Relaxed structures: V8O

In V8O, a fraction x of the O atoms was replaced by N. Every composition used one cell of 18 atoms with 2 of these sites, and the atoms and the lattice relaxed.

V8O (P42/mnm), relaxed in r2SCAN (our DFT code):
{"group": "P4_2/mnm", "cell": {"a": 8.686, "c": 2.957}, "sites": [["O", "2a", 0, 0, 0], ["V", "4f", 0.1191, 0.8809, 0.5], ["V", "4f", 0.1555, 0.1555, 0], ["V", "8i", 0.1176, 0.6286, 0]]}

V8O (P42/mnm), relaxed in PBEsol (our DFT code):
{"group": "P4_2/mnm", "cell": {"a": 8.618, "c": 2.939}, "sites": [["O", "2a", 0, 0, 0], ["V", "4f", 0.1178, 0.8822, 0.5], ["V", "4f", 0.1563, 0.1563, 0], ["V", "8i", 0.1169, 0.6283, 0]]}

V8O (P42/mnm), relaxed in GAM (VASP):
{"group": "P4_2/mnm", "cell": {"a": 8.757, "c": 2.981}, "sites": [["O", "2a", 0, 0, 0], ["V", "4f", 0.1201, 0.8799, 0.5], ["V", "4f", 0.1548, 0.1548, 0], ["V", "8i", 0.116, 0.629, 0]]}

V8O (P42/mnm), relaxed in r2SCAN+D3(BJ) (our DFT code):
{"group": "P4_2/mnm", "cell": {"a": 8.634, "c": 2.939}, "sites": [["O", "2a", 0, 0, 0], ["V", "4f", 0.1189, 0.8811, 0.5], ["V", "4f", 0.1558, 0.1558, 0], ["V", "8i", 0.1174, 0.6285, 0]]}

V8O (P42/mnm), relaxed in HSE06 (our DFT code):
{"group": "P4_2/mnm", "cell": {"a": 8.615, "c": 2.951}, "sites": [["O", "2a", 0, 0, 0], ["V", "4f", 0.1198, 0.8802, 0.5], ["V", "4f", 0.1554, 0.1554, 0], ["V", "8i", 0.119, 0.6292, 0]]}

V16ON (Cmmm), relaxed in PBEsol (our DFT code):
{"group": "Cmmm", "cell": {"a": 12.139, "b": 12.24, "c": 2.937}, "sites": [["N", "2a", 0, 0, 0], ["O", "2c", 0, 0.5, 0.5], ["V", "4h", 0.1127, 0, 0.5], ["V", "4h", 0.1578, 0.5, 0.5], ["V", "4i", 0, 0.1561, 0], ["V", "4i", 0, 0.383, 0], ["V", "8p", 0.2446, 0.1284, 0], ["V", "8q", 0.1282, 0.2561, 0.5]]}

V16ON (Cmmm), relaxed in GAM (VASP):
{"group": "Cmmm", "cell": {"a": 12.321, "b": 12.441, "c": 2.975}, "sites": [["N", "2a", 0, 0, 0], ["O", "2c", 0, 0.5, 0.5], ["V", "4h", 0.1142, 0, 0.5], ["V", "4h", 0.1562, 0.5, 0.5], ["V", "4i", 0, 0.1539, 0], ["V", "4i", 0, 0.3804, 0], ["V", "8p", 0.2429, 0.1282, 0], ["V", "8q", 0.1282, 0.2573, 0.5]]}

V16ON (Cmmm), relaxed in r2SCAN+D3(BJ) (our DFT code):
{"group": "Cmmm", "cell": {"a": 12.147, "b": 12.263, "c": 2.939}, "sites": [["N", "2a", 0, 0, 0], ["O", "2c", 0, 0.5, 0.5], ["V", "4h", 0.1135, 0, 0.5], ["V", "4h", 0.1574, 0.5, 0.5], ["V", "4i", 0, 0.1556, 0], ["V", "4i", 0, 0.3819, 0], ["V", "8p", 0.2447, 0.1281, 0], ["V", "8q", 0.128, 0.2561, 0.5]]}

V16ON (Cmmm), relaxed in HSE06 (our DFT code):
{"group": "Cmmm", "cell": {"a": 12.09, "b": 12.256, "c": 2.952}, "sites": [["N", "2a", 0, 0, 0], ["O", "2c", 0, 0.5, 0.5], ["V", "4h", 0.113, 0, 0.5], ["V", "4h", 0.1576, 0.5, 0.5], ["V", "4i", 0, 0.1555, 0], ["V", "4i", 0, 0.3814, 0], ["V", "8p", 0.2457, 0.1275, 0], ["V", "8q", 0.1271, 0.2558, 0.5]]}

V8N (P42/mnm), relaxed in r2SCAN (our DFT code):
{"group": "P4_2/mnm", "cell": {"a": 8.675, "c": 2.96}, "sites": [["N", "2a", 0, 0, 0], ["V", "4f", 0.1124, 0.8876, 0.5], ["V", "4f", 0.157, 0.157, 0], ["V", "8i", 0.1151, 0.6267, 0]]}

V8N (P42/mnm), relaxed in GAM (VASP):
{"group": "P4_2/mnm", "cell": {"a": 8.747, "c": 2.973}, "sites": [["N", "2a", 0, 0, 0], ["V", "4f", 0.1137, 0.8863, 0.5], ["V", "4f", 0.1553, 0.1553, 0], ["V", "8i", 0.1129, 0.6287, 0]]}

V8N (P42/mnm), relaxed in r2SCAN+D3(BJ) (our DFT code):
{"group": "P4_2/mnm", "cell": {"a": 8.622, "c": 2.943}, "sites": [["N", "2a", 0, 0, 0], ["V", "4f", 0.1126, 0.8874, 0.5], ["V", "4f", 0.1574, 0.1574, 0], ["V", "8i", 0.115, 0.6267, 0]]}
